Trigonal CuCdO2 from first principles

CuCdO2 was modelled from CuZnO2 (P3m1; itself made from ZnO by substitution) by replacing Zn by Cd.

The geometry is from LDA (GPAW, 800 eV cutoff) under symmetry constraints. Values from the machine-learned potential MACE-MPA-0 follow a separate relaxation.

Computing times, on virtual CPUs of a shared server
Method | k-points | One run
LDA (GPAW) | 14×14×7 | 2.7 min on 2 CPUs
rSCAN (Quantum ESPRESSO) | 14×14×7 | not given
MACE-MPA-0 | n/a | under 1 s on 1 CPU
One run is the wall time to compute the 4-atom cell from scratch, at fixed geometry with those k-points, plus any analysis of its bands, orbitals and charges, which differs between methods.

The density of states is a broadened average over interpolated bands, and can be 20% or more from the value at the Fermi level itself. The Fermi velocity is from interpolated bands, which at times puts it 10 to 20% too low.

The crystal is trigonal (P3m1). Its primitive cell in extended XYZ format, in Å:
4
Lattice="3.2687 0 0 -1.6344 2.8308 0 0 0 5.5648" pbc="T T T"
O 0 0 4.69
O 1.634 0.944 2.248
Cu 0 0 2.772
Cd 1.634 0.944 0.087

Property | Method and value
Formation energy (eV/atom) | LDA gives −0.795, MACE-MPA-0 gives −0.759
Volume per atom (Å³) | LDA gives 12.87, MACE-MPA-0 gives 14.22
Bulk modulus (GPa) | MACE-MPA-0 gives 97
Density of states at E_F (states/eV per atom) | LDA gives 0.73
Mean Fermi velocity (10⁵ m/s) | LDA gives 1.9

It has no band gap in LDA, and the states at the Fermi level are mainly Cu d and O p.

At 0 K, MACE-MPA-0 finds no imaginary vibration in a supercell of 16 atoms.